ZrTiNb2Si2 (P4mm)

This crystal was modelled from ZrTaSi (P4/nmm) by replacing 50% of the Zr by Ti in an ordered pattern, then replacing Ta by Nb.

How was it computed?
r2SCAN: meta-GGA DFT (our DFT code), gave the structure
HSE06: hybrid DFT (our DFT code), relaxed for itself
PBEsol: plane-wave DFT (our DFT code), relaxed for itself
PET-MAD-S 1.6: machine-learned potential, relaxed for itself

Computing times, on virtual CPUs of a shared AMD EPYC server
Method | k-points | One run
r2SCAN (our DFT code) | 11×11×6 | 51 s on 1 CPU
PBEsol (our DFT code) | 11×11×6 | 33 s on 1 CPU
r2SCAN-L (VASP) | 11×11×6 | not given
revTPSS (VASP) | 11×11×6 | not given
HSE06 (our DFT code) | 9×9×5 | 52 s on 4 CPUs
PET-MAD-S 1.6 | n/a | under 1 s on 1 CPU
One run is the wall time to compute the 6-atom cell from scratch, at fixed geometry with those k-points, plus any analysis of its bands, orbitals and charges, which differs between methods.

HSE06 tends to make a metal's bands too wide and its moments too large, so a GGA is often nearer to measurement. The density of states is a broadened average over interpolated bands, and can be 20% or more from the value at the Fermi level itself.

Where are the atoms?
The crystal is tetragonal (P4mm). Its primitive cell in POSCAR format:
ZrTiNb2Si2
1.0
3.7745 0 0
0 3.7745 0
0 0 7.3211
Si Ti Zr Nb
2 1 1 2
Direct
0.5 0 0.7322
0 0.5 0.2673
0.5 0 0.3604
0 0.5 0.6348
0 0 0.0026
0.5 0.5 0.0026

What does the calculation predict?
Property | r2SCAN | HSE06 | PBEsol | PET-MAD-S 1.6
Formation energy (eV/atom) | −0.683 | −0.735 | −0.685 | −0.673
Volume per atom (Å³) | 17.38 | 17.19 | 16.97 | 17.43
Density of states at E_F (states/eV per atom) | 0.45 | 0.36 | 0.50 | n/a
Highest phonon at Γ (cm⁻¹) | 387 | 396 | 389 | 375

It has no band gap in r2SCAN, and the states at the Fermi level are mainly Nb d and Ti d. It has none in HSE06 either.

What is known of its stability?
At 0 K, r2SCAN finds no imaginary vibration at the zone centre, though PBEsol finds almost no stiffness against one strain.